Crystal record: WTeO6 (Pmma)

WTeO6 was derived from WMoO6 (Pmma; itself made from WO3 by substitution) by replacing Mo by Te.

Structure relaxed by PBEsol in a DFT program. Relaxed separately: the machine-learned potential MACE-MPA-0 and r2SCAN.

Computing times, on virtual CPUs of a shared Intel Xeon (Granite Rapids) server
Method | k-points | One run
PBEsol | 6×8×3 | 1.8 min on 1 CPU
r2SCAN | 6×8×3 | 64 s on 1 CPU
MACE-MPA-0 | n/a | under 1 s on 1 CPU
One run is the wall time to compute the 16-atom cell from scratch, at fixed geometry with those k-points, plus any analysis of its bands, orbitals and charges, which differs between methods.

A machine-learned potential finds that this structure, once disturbed, distorts and gains at least 57 meV per atom. Spin-orbit coupling is left out of the properties listed below, though the crystal holds Te and W.

Property | PBEsol | MACE-MPA-0 | r2SCAN
Band gap (eV) | 0.03 | n/a | 0.72
Formation energy (eV/atom) | −1.457 | n/a | −1.533
Volume per atom (Å³) | 13.60 | 14.24 | 13.45

At 0 K, MACE-MPA-0 finds it unstable, with imaginary vibration at the zone centre (down to 130i cm⁻¹).

The crystal is orthorhombic (Pmma). Its primitive cell in POSCAR format:
WTeO6
1.0
5.3585 0 0
0 3.7915 0
0 0 10.7091
O Te W
12 2 2
Direct
0.9998 0 0.7504
0.75 0.5 0.6325
0 0 0.5
0.5 0 0.5
0.25 0.5 0.3675
0.4998 0 0.2496
0.0002 0 0.2496
0.75 0.5 0.1221
0 0 0
0.5 0 0
0.25 0.5 0.8779
0.5002 0 0.7504
0.75 0 0.6249
0.25 0 0.3751
0.75 0 0.125
0.25 0 0.875